Computed properties of Ga2In2N3Sb (Pm)

Ga2In2N3Sb was built from Ga2Al2N3P (Pm; itself made from GaN by substitution) by replacing Al by In, then replacing P by Sb.

We optimised the atoms and lattice with plane-wave LDA, keeping the symmetry. For comparison we relaxed it with the machine-learned potential PET-OMAD-S.

Computing times, on virtual CPUs of a shared Intel Xeon (Granite Rapids) server
Method | k-points | One run
LDA | 7×11×6 | 3.9 min on 1 CPU
r2SCAN+SOC | 7×11×6 | 13 min on 2 CPUs
HSE06 | 4×6×4 | 5.9 min on 2 CPUs
PET-OMAD-S | n/a | under 1 s on 1 CPU
One run is the wall time to compute the 8-atom cell from scratch, at fixed geometry with those k-points, plus any analysis of its bands, orbitals and charges, which differs between methods.

An atom moved by 1.0 Å as the cell relaxed, so its bonds may not be those that it was built with. The cell's proportions changed by 42% as it relaxed. The density of states is a broadened average over interpolated bands, and can be 20% or more from the value at the Fermi level itself.

data_Ga2In2N3Sb
_symmetry_space_group_name_H-M 'Pm'
_symmetry_Int_Tables_number 6
_cell_length_a 5.587
_cell_length_b 3.186
_cell_length_c 7.445
_cell_angle_alpha 90
_cell_angle_beta 104.72
_cell_angle_gamma 90
loop_
_atom_site_label
_atom_site_fract_x
_atom_site_fract_y
_atom_site_fract_z
N1 0.1274 0.5 0.1146
N2 0.5852 0.5 0.8204
N3 0.031 0 0.7397
In1 0.525 0.5 0.0921
In2 0.3827 0 0.6632
Sb1 0.7815 0 0.4564
Ga1 0.9398 0.5 0.8547
Ga2 0.1275 0 0.2589

Method | Formation energy (eV/atom) | Volume per atom (Å³) | Bulk modulus (GPa) | Density of states at E_F (states/eV per atom)
LDA | −0.108 | 16.02 | n/a | 0.18
PET-OMAD-S | −0.014 | 16.49 | 91 | n/a

It has no band gap in LDA. The tight-binding model GFN1-xTB has no result, as it failed a test of convergence.

At 0 K, PET-OMAD-S finds no imaginary vibration in a supercell of 64 atoms.